Relaxed structures: Zn2In3AlO8

In Zn2In3AlO8, one In atom in 6 was replaced by Cd, Sn or Pb. All runs used one cell of 28 atoms, in which the atoms and the lattice relaxed.

Cd substituting for In in Zn2In3AlO8 (R-3m), 1 in 6, spin-polarized, relaxed in r2SCAN:
{"group": "C2/m", "cell": {"a": 10.71, "b": 6.204, "c": 10.666, "beta": 109.6}, "sites": [["Al", "4i", 0.2495, 0.5, 0.2494], ["Cd", "2c", 0, 0, 0.5], ["In", "2b", 0, 0.5, 0], ["In", "4e", 0.25, 0.25, 0], ["In", "4f", 0.25, 0.25, 0.5], ["O", "4i", 0.1284, 0.5, 0.8846], ["O", "4i", 0.1342, 0, 0.3817], ["O", "4i", 0.1382, 0.5, 0.3653], ["O", "4i", 0.1388, 0, 0.8663], ["O", "8j", 0.1362, 0.2763, 0.1339], ["O", "8j", 0.1407, 0.2271, 0.6392], ["Zn", "4i", 0.0626, 0.5, 0.6901], ["Zn", "4i", 0.063, 0, 0.1889]]}

Cd substituting for In in Zn2In3AlO8 (R-3m), 1 in 6, spin-polarized, relaxed in PBEsol:
{"group": "C2/m", "cell": {"a": 10.694, "b": 6.202, "c": 10.669, "beta": 109.54}, "sites": [["Al", "4i", 0.2497, 0.5, 0.2498], ["Cd", "2c", 0, 0, 0.5], ["In", "2b", 0, 0.5, 0], ["In", "4e", 0.25, 0.25, 0], ["In", "4f", 0.25, 0.25, 0.5], ["O", "4i", 0.1283, 0.5, 0.8841], ["O", "4i", 0.1328, 0, 0.3815], ["O", "4i", 0.1376, 0.5, 0.3652], ["O", "4i", 0.1383, 0, 0.866], ["O", "8j", 0.136, 0.2755, 0.1342], ["O", "8j", 0.1406, 0.228, 0.6392], ["Zn", "4i", 0.0627, 0, 0.1886], ["Zn", "4i", 0.063, 0.5, 0.6896]]}

Sn substituting for In in Zn2In3AlO8 (R-3m), 1 in 6, relaxed in r2SCAN:
{"group": "C2/m", "cell": {"a": 10.806, "b": 6.244, "c": 10.625, "beta": 110.01}, "sites": [["Al", "4i", 0.249, 0.5, 0.2476], ["In", "2b", 0, 0.5, 0], ["In", "4e", 0.25, 0.25, 0], ["In", "4f", 0.25, 0.25, 0.5], ["O", "4i", 0.1224, 0, 0.3856], ["O", "4i", 0.1273, 0.5, 0.8835], ["O", "4i", 0.1398, 0, 0.8643], ["O", "4i", 0.1431, 0.5, 0.3658], ["O", "8j", 0.1302, 0.2194, 0.6289], ["O", "8j", 0.1385, 0.276, 0.1364], ["Sn", "2c", 0, 0, 0.5], ["Zn", "4i", 0.0578, 0.5, 0.6886], ["Zn", "4i", 0.0612, 0, 0.1857]]}

Sn substituting for In in Zn2In3AlO8 (R-3m), 1 in 6, relaxed in PBEsol:
{"group": "C2/m", "cell": {"a": 10.802, "b": 6.237, "c": 10.637, "beta": 109.96}, "sites": [["Al", "4i", 0.2489, 0.5, 0.2476], ["In", "2b", 0, 0.5, 0], ["In", "4e", 0.25, 0.25, 0], ["In", "4f", 0.25, 0.25, 0.5], ["O", "4i", 0.1225, 0, 0.385], ["O", "4i", 0.1271, 0.5, 0.8831], ["O", "4i", 0.1392, 0, 0.8642], ["O", "4i", 0.1423, 0.5, 0.3657], ["O", "8j", 0.1303, 0.2207, 0.6294], ["O", "8j", 0.1382, 0.2751, 0.1365], ["Sn", "2c", 0, 0, 0.5], ["Zn", "4i", 0.0578, 0.5, 0.6886], ["Zn", "4i", 0.0611, 0, 0.1854]]}

Pb substituting for In in Zn2In3AlO8 (R-3m), 1 in 6, spin-polarized, relaxed in r2SCAN:
{"group": "C2/m", "cell": {"a": 10.841, "b": 6.229, "c": 10.687, "beta": 109.3}, "sites": [["Al", "4i", 0.2447, 0.5, 0.2468], ["In", "2b", 0, 0.5, 0], ["In", "4e", 0.25, 0.25, 0], ["In", "4f", 0.25, 0.25, 0.5], ["O", "4i", 0.1292, 0.5, 0.886], ["O", "4i", 0.1352, 0, 0.3794], ["O", "4i", 0.1373, 0.5, 0.3664], ["O", "4i", 0.1402, 0, 0.8665], ["O", "8j", 0.1348, 0.277, 0.1325], ["O", "8j", 0.1451, 0.2291, 0.6414], ["Pb", "2c", 0, 0, 0.5], ["Zn", "4i", 0.0618, 0, 0.1855], ["Zn", "4i", 0.0657, 0.5, 0.6927]]}

Pb substituting for In in Zn2In3AlO8 (R-3m), 1 in 6, spin-polarized, relaxed in PBEsol:
{"group": "C2/m", "cell": {"a": 10.829, "b": 6.229, "c": 10.695, "beta": 109.34}, "sites": [["Al", "4i", 0.245, 0.5, 0.2468], ["In", "2b", 0, 0.5, 0], ["In", "4e", 0.25, 0.25, 0], ["In", "4f", 0.25, 0.25, 0.5], ["O", "4i", 0.129, 0.5, 0.8854], ["O", "4i", 0.1344, 0, 0.3791], ["O", "4i", 0.1372, 0.5, 0.3661], ["O", "4i", 0.1396, 0, 0.8661], ["O", "8j", 0.1349, 0.2762, 0.1329], ["O", "8j", 0.1441, 0.2297, 0.641], ["Pb", "2c", 0, 0, 0.5], ["Zn", "4i", 0.0617, 0, 0.1852], ["Zn", "4i", 0.065, 0.5, 0.6923]]}
